Orthorhombic Sn2TiSiO8 from first principles

Sn2TiSiO8 was derived from Sn2GeSiO8 (Cmm2; itself made from SnO2 by substitution) by replacing Ge by Ti.

How was it computed?
VASP relaxed the cell in PBEsol, with PBE PAW potentials (O, Si, Ti_sv, Sn_d), a 520 eV cutoff, Gaussian smearing of 0.1 eV. That geometry also served for r2SCAN (VASP). A copy was also relaxed with the machine-learned potential SevenNet-0.

Computing times, on virtual CPUs of a shared server
Method | k-points | One run
PBEsol (VASP) | 8×8×6 | 4 min on 2 CPUs
r2SCAN (VASP) | 8×8×6 | 5 min on 4 CPUs
SevenNet-0 | n/a | under 1 s on 1 CPU
One run is the wall time to compute the 12-atom cell from scratch, at fixed geometry with those k-points, plus any analysis of its bands, orbitals and charges, which differs between methods.

Where are the atoms?
The crystal is orthorhombic (Cmm2). Its primitive cell in extended XYZ format, in Å:
12
Lattice="-3.2315 -3.2456 0 -3.2315 3.2456 0 0 0 -6.0515" pbc="T T T"
O -5.222 0 -4.348
O -1.241 0 -4.348
O -3.232 -1.22 -5.992
O -3.232 1.22 -5.992
O -5.279 0 -1.684
O -1.184 0 -1.684
O -3.232 -1.401 -3.124
O -3.232 1.401 -3.124
Si 0 0 -3.052
Ti -3.232 0 -4.442
Sn 0 0 -6.013
Sn -3.232 0 -1.582

What does the calculation predict?
Property | Method and value
Band gap (eV) | PBEsol gives 1.93, r2SCAN gives 2.42
Formation energy (eV/atom) | PBEsol gives −2.314, SevenNet-0 gives −2.204
Volume per atom (Å³) | PBEsol gives 10.58, SevenNet-0 gives 10.90
Bulk modulus (GPa) | SevenNet-0 gives 196
Harmonic-mean electron mass (m_e) | PBEsol gives 1.352
Harmonic-mean hole mass (m_e) | PBEsol gives 1.56

In PBEsol the gap is indirect; the valence edge is mainly O p; the conduction edge is mainly Ti d.

What is known of its stability?
At 0 K, SevenNet-0 finds no imaginary vibration in a supercell of 48 atoms.